Monoclinic Ge3CO8 from first principles

This crystal was derived from SiO2 (P41212) by replacing 25% of the Si by C in an ordered pattern, then replacing Si by Ge.

We optimised the atoms and lattice with plane-wave PBEsol in our DFT code, keeping the symmetry. We then ran the hybrid HSE06@PBE (GPAW) on the result. For comparison we relaxed it with the machine-learned potential SevenNet-0+D3(BJ).

Computing times, on virtual CPUs of a shared Intel Xeon (Granite Rapids) server
Method | k-points | One run
PBEsol (our DFT code) | 6×6×4 | 70 s on 1 CPU
r2SCAN (our DFT code) | 6×6×4 | 87 s on 1 CPU
HSE06@PBE (GPAW) | 3×3×2 | not given
SevenNet-0+D3(BJ) | n/a | under 1 s on 1 CPU
One run is the wall time to compute the 12-atom cell from scratch, at fixed geometry with those k-points, plus any analysis of its bands, orbitals and charges, which differs between methods.

The formation energy's elemental references include diamond-cubic C.

Band gap (eV): PBEsol gives 3.41, HSE06@PBE gives 5.41
Formation energy (eV/atom): PBEsol gives −1.483, SevenNet-0+D3(BJ) gives −1.501
Volume per atom (Å³): PBEsol gives 12.28, SevenNet-0+D3(BJ) gives 12.35
Bulk modulus (GPa): SevenNet-0+D3(BJ) gives 34
Harmonic-mean electron mass (m_e): PBEsol gives 0.490

In PBEsol the gap is direct; the valence edge is mainly O p; the conduction edge is mainly Ge s and O p.

At 0 K, PBEsol finds no imaginary vibration at the zone centre.

The crystal is monoclinic (C2). Its primitive cell in POSCAR format:
Ge3CO8
1.0
-4.6238 0.0036 -0.011
0.0096 -4.6238 0.011
0.0415 -0.0415 6.8907
O C Ge
8 1 3
Direct
0.799 0.7788 0.3314
0.1861 0.2151 0.7714
0.7788 0.799 0.6686
0.2558 0.6875 0.0447
0.2151 0.1861 0.2286
0.3753 0.7217 0.4885
0.6875 0.2558 0.9553
0.7217 0.3753 0.5115
0.6729 0.6729 0.5
0.8141 0.1755 0.7221
0.1755 0.8141 0.2779
0.3183 0.3183 0